Crystal record: Zr3SSe3Te2 (P3m1)

The starting structure is that of ZrSe2 (P-3m1), with 1/6 of the Se replaced by S and 1/3 of the Se replaced by Te in one ordered arrangement.

We optimised the atoms and lattice with plane-wave r2SCAN+D3(BJ), keeping the symmetry. For comparison we relaxed it with the hybrid HSE06+D3(BJ) and rVV10.

Computing times, on virtual CPUs of a shared AMD EPYC server
Method | k-points | One run
r2SCAN+D3(BJ) | 10×10×2 | 1.9 min on 1 CPU
rVV10 | 10×10×2 | 51 s on 1 CPU
r2SCAN | 10×10×2 | 54 s on 1 CPU
HSE06+D3(BJ) | 10×10×2 | 68 s on 8 CPUs
One run is the wall time to compute the 9-atom cell from scratch, at fixed geometry with those k-points, plus any analysis of its bands, orbitals and charges, which differs between methods.

The formation energy's elemental references include the S8 molecule. HSE06+D3(BJ): In tests on layered crystals, this functional made a layer's own lattice about 1% too small, and put the layers about 3% too close. HSE06+D3(BJ) tends to make a metal's bands too wide and its moments too large, so a GGA is often nearer to measurement. The density of states is a broadened average over interpolated bands, and can be 20% or more from the value at the Fermi level itself.

The crystal is trigonal (P3m1). Its primitive cell in JSON:
{"lattice_angstrom": [[3.8233, 0.0, 0.0], [-1.9116, 3.311, 0.0], [0.0, 0.0, 19.0518]], "species": ["S", "Se", "Se", "Se", "Zr", "Zr", "Zr", "Te", "Te"], "fractional": [[0.3333, 0.6667, 0.7429], [0.6667, 0.3333, 0.2455], [0.3333, 0.6667, 0.0862], [0.6667, 0.3333, 0.5896], [0.0, 0.0, 0.0075], [0.0, 0.0, 0.3242], [0.0, 0.0, 0.6724], [0.3333, 0.6667, 0.4231], [0.6667, 0.3333, 0.9086]]}

At 0 K, r2SCAN+D3(BJ) finds no imaginary vibration at the zone centre.

Property | Method and value
Formation energy (eV/atom) | r2SCAN+D3(BJ) gives −1.446, HSE06+D3(BJ) gives −1.422, rVV10 gives −1.214
Volume per atom (Å³) | r2SCAN+D3(BJ) gives 26.80, HSE06+D3(BJ) gives 24.75, rVV10 gives 27.30
Bulk modulus (GPa) | rVV10 gives 33
Density of states at E_F (states/eV per atom) | r2SCAN+D3(BJ) gives 0.18, HSE06+D3(BJ) gives 0.15, rVV10 gives 0.26

It has no band gap in r2SCAN+D3(BJ), and the states at the Fermi level are mainly Zr d. It has none in HSE06+D3(BJ) either.